Crystal record: Sr3Cu2Zn2As4 (P-3m1)

The starting structure is a calculated one from the Open Quantum Materials Database.

r2SCAN: meta-GGA DFT (VASP), gave the structure
HSE06: hybrid DFT (VASP), at the r2SCAN geometry
PBEsol: plane-wave DFT (GPAW), relaxed for itself
SevenNet-l3i5: machine-learned potential, relaxed for itself

Computing times, on virtual CPUs of a shared AMD EPYC server
Method | k-points | One run
r2SCAN (VASP) | 9×9×2 | not given
r2SCAN (GPAW) | 9×9×2 | 4.1 min on 8 CPUs
PBEsol (GPAW) | 9×9×2 | 5.7 min on 2 CPUs
OFR2 (VASP) | 9×9×2 | not given
HSE06 (VASP) | 8×8×2 | not given
HSEsol (VASP) | 5×5×1 | not given
SevenNet-l3i5 | n/a | under 1 s on 1 CPU
One run is the wall time to compute the 11-atom cell from scratch, at fixed geometry with those k-points, plus any analysis of its bands, orbitals and charges, which differs between methods. HSE06 (VASP) takes its exact exchange from every second k-point along each axis.

The density of states is a broadened average over interpolated bands, and can be 20% or more from the value at the Fermi level itself.

{"space_group": "P-3m1 (No. 164)", "abc_angstrom": [4.24, 4.24, 15.828], "angles": [90, 90, 120], "sites": [["Cu", "2d", 0.3333, 0.6667, 0.1364], ["Zn", "2d", 0.6667, 0.3333, 0.4407], ["As", "2d", 0.3333, 0.6667, 0.3957], ["As", "2d", 0.6667, 0.3333, 0.1355], ["Sr", "1a", 0, 0, 0], ["Sr", "2c", 0, 0, 0.2711]]}

Property | Method and value
Band gap (eV) | r2SCAN gives 0.04, HSE06 gives 0.56, PBEsol gives 0.00
Formation energy (eV/atom) | r2SCAN gives −0.892, PBEsol gives −0.740, SevenNet-l3i5 gives −0.755
Volume per atom (Å³) | r2SCAN gives 22.40, PBEsol gives 21.84, SevenNet-l3i5 gives 22.88
Bulk modulus (GPa) | SevenNet-l3i5 gives 52
Density of states within 0.4 eV of E_F (states/eV per atom) | PBEsol gives 0.10

The r2SCAN gap is so narrow that the bands may be crossed or inverted.

At 0 K, SevenNet-l3i5 finds no imaginary vibration in a supercell of 44 atoms.